Relaxed structures: Ir2In5

In Ir2In5, every In atom was replaced by Ga, Tl or Pb. Each began in the structure of Ir2In5, and the atoms and the lattice relaxed within its symmetry.

Ir2In5 (C2/c), relaxed in PBEsol:
{"group": "C2/c", "cell": {"a": 14.219, "b": 5.247, "c": 7.776, "beta": 102.28}, "sites": [["In", "4e", 0, 0.1514, 0.75], ["In", "8f", 0.0838, 0.345, 0.4258], ["In", "8f", 0.226, 0.0821, 0.8378], ["Ir", "8f", 0.1078, 0.1635, 0.0756]]}

Ir2In5 (C2/c), relaxed in HSE06:
{"group": "C2/c", "cell": {"a": 14.19, "b": 5.249, "c": 7.923, "beta": 103.01}, "sites": [["In", "4e", 0, 0.1481, 0.75], ["In", "8f", 0.0828, 0.3459, 0.4273], ["In", "8f", 0.2251, 0.0872, 0.8367], ["Ir", "8f", 0.1075, 0.1581, 0.0725]]}

Ir2In5 (C2/c), relaxed in HSE12s:
{"group": "C2/c", "cell": {"a": 14.184, "b": 5.241, "c": 7.893, "beta": 102.96}, "sites": [["In", "4e", 0, 0.1478, 0.75], ["In", "8f", 0.0829, 0.3458, 0.4278], ["In", "8f", 0.2251, 0.0873, 0.8368], ["Ir", "8f", 0.1075, 0.1588, 0.0728]]}

Ir2Ga5 (C2/c), relaxed in PBEsol:
{"group": "C2/c", "cell": {"a": 13.039, "b": 4.76, "c": 7.409, "beta": 103.47}, "sites": [["Ga", "4e", 0, 0.1608, 0.75], ["Ga", "8f", 0.0809, 0.3476, 0.4188], ["Ga", "8f", 0.2265, 0.0786, 0.8423], ["Ir", "8f", 0.108, 0.1523, 0.0719]]}

Ir2Ga5 (C2/c), relaxed in HSE06:
{"group": "C2/c", "cell": {"a": 13.117, "b": 4.785, "c": 7.447, "beta": 103.93}, "sites": [["Ga", "4e", 0, 0.1528, 0.75], ["Ga", "8f", 0.0799, 0.3482, 0.4226], ["Ga", "8f", 0.2248, 0.0875, 0.8395], ["Ir", "8f", 0.1083, 0.1524, 0.0707]]}

Ir2Ga5 (C2/c), relaxed in HSE12s:
{"group": "C2/c", "cell": {"a": 13.088, "b": 4.775, "c": 7.439, "beta": 103.94}, "sites": [["Ga", "4e", 0, 0.1523, 0.75], ["Ga", "8f", 0.0799, 0.3483, 0.4234], ["Ga", "8f", 0.2249, 0.0876, 0.8396], ["Ir", "8f", 0.1082, 0.1521, 0.0705]]}

Ir2Tl5 (C2/c), relaxed in PBEsol:
{"group": "C2/c", "cell": {"a": 14.472, "b": 6.185, "c": 7.246, "beta": 99.93}, "sites": [["Ir", "8f", 0.1104, 0.2119, 0.5883], ["Tl", "4e", 0, 0.0975, 0.25], ["Tl", "8f", 0.0878, 0.3865, 0.9234], ["Tl", "8f", 0.2194, 0.0881, 0.3129]]}

Ir2Tl5 (C2/c), relaxed in HSE06:
{"group": "C2/c", "cell": {"a": 14.64, "b": 6.244, "c": 7.266, "beta": 100.54}, "sites": [["Ir", "8f", 0.1121, 0.2145, 0.5899], ["Tl", "4e", 0, 0.0894, 0.25], ["Tl", "8f", 0.0877, 0.3953, 0.9174], ["Tl", "8f", 0.218, 0.0887, 0.3144]]}

Ir2Tl5 (C2/c), relaxed in HSE12s:
{"group": "C2/c", "cell": {"a": 14.585, "b": 6.236, "c": 7.251, "beta": 100.5}, "sites": [["Ir", "8f", 0.112, 0.2148, 0.5904], ["Tl", "4e", 0, 0.0898, 0.25], ["Tl", "8f", 0.0876, 0.3946, 0.9185], ["Tl", "8f", 0.2182, 0.0879, 0.315]]}

Ir2Pb5 (C2/c), relaxed in PBEsol:
{"group": "C2/c", "cell": {"a": 14.971, "b": 6.649, "c": 6.92, "beta": 102.22}, "sites": [["Ir", "8f", 0.1148, 0.2258, 0.5876], ["Pb", "4e", 0, 0.0664, 0.25], ["Pb", "8f", 0.0893, 0.3851, 0.9445], ["Pb", "8f", 0.2125, 0.1103, 0.2886]]}

Ir2Pb5 (C2/c), relaxed in HSE06:
{"group": "C2/c", "cell": {"a": 15.171, "b": 6.657, "c": 6.908, "beta": 102.91}, "sites": [["Ir", "8f", 0.119, 0.2256, 0.5872], ["Pb", "4e", 0, 0.0707, 0.25], ["Pb", "8f", 0.0907, 0.3903, 0.9392], ["Pb", "8f", 0.211, 0.112, 0.2856]]}

Ir2Pb5 (C2/c), relaxed in HSE12s:
{"group": "C2/c", "cell": {"a": 15.188, "b": 6.65, "c": 6.882, "beta": 103.13}, "sites": [["Ir", "8f", 0.1201, 0.2257, 0.0867], ["Pb", "4e", 0, 0.0715, 0.75], ["Pb", "8f", 0.0913, 0.3919, 0.4374], ["Pb", "8f", 0.2106, 0.1123, 0.7844]]}

Ir2Pb5 (C2/c), held on the lattice of Ir2In5, relaxed in r2SCAN:
{"group": "C2/c", "cell": {"a": 14.279, "b": 5.27, "c": 7.885, "beta": 102.88}, "sites": [["Ir", "8f", 0.1003, 0.1913, 0.082], ["Pb", "4e", 0, 0.1604, 0.75], ["Pb", "8f", 0.0933, 0.3344, 0.4288], ["Pb", "8f", 0.2228, 0.089, 0.8303]]}

Ir2Pb5 (C2/c), held on the lattice of Ir2In5, relaxed in PBEsol:
{"group": "C2/c", "cell": {"a": 14.219, "b": 5.247, "c": 7.776, "beta": 102.28}, "sites": [["Ir", "8f", 0.1, 0.1906, 0.082], ["Pb", "4e", 0, 0.1624, 0.75], ["Pb", "8f", 0.0948, 0.335, 0.4294], ["Pb", "8f", 0.222, 0.0958, 0.8272]]}

Ir2Pb5 (C2/c), held on the lattice of Ir2In5, relaxed in HSE06:
{"group": "C2/c", "cell": {"a": 14.192, "b": 5.248, "c": 7.922, "beta": 102.98}, "sites": [["Ir", "8f", 0.099, 0.1913, 0.0808], ["Pb", "4e", 0, 0.1617, 0.75], ["Pb", "8f", 0.0948, 0.3345, 0.4278], ["Pb", "8f", 0.2219, 0.0975, 0.827]]}

Ir2Pb5 (C2/c), held on the lattice of Ir2In5, relaxed in HSE12s:
{"group": "C2/c", "cell": {"a": 14.185, "b": 5.241, "c": 7.893, "beta": 102.93}, "sites": [["Ir", "8f", 0.0993, 0.1924, 0.081], ["Pb", "4e", 0, 0.1599, 0.75], ["Pb", "8f", 0.0945, 0.3351, 0.4279], ["Pb", "8f", 0.2218, 0.0966, 0.827]]}
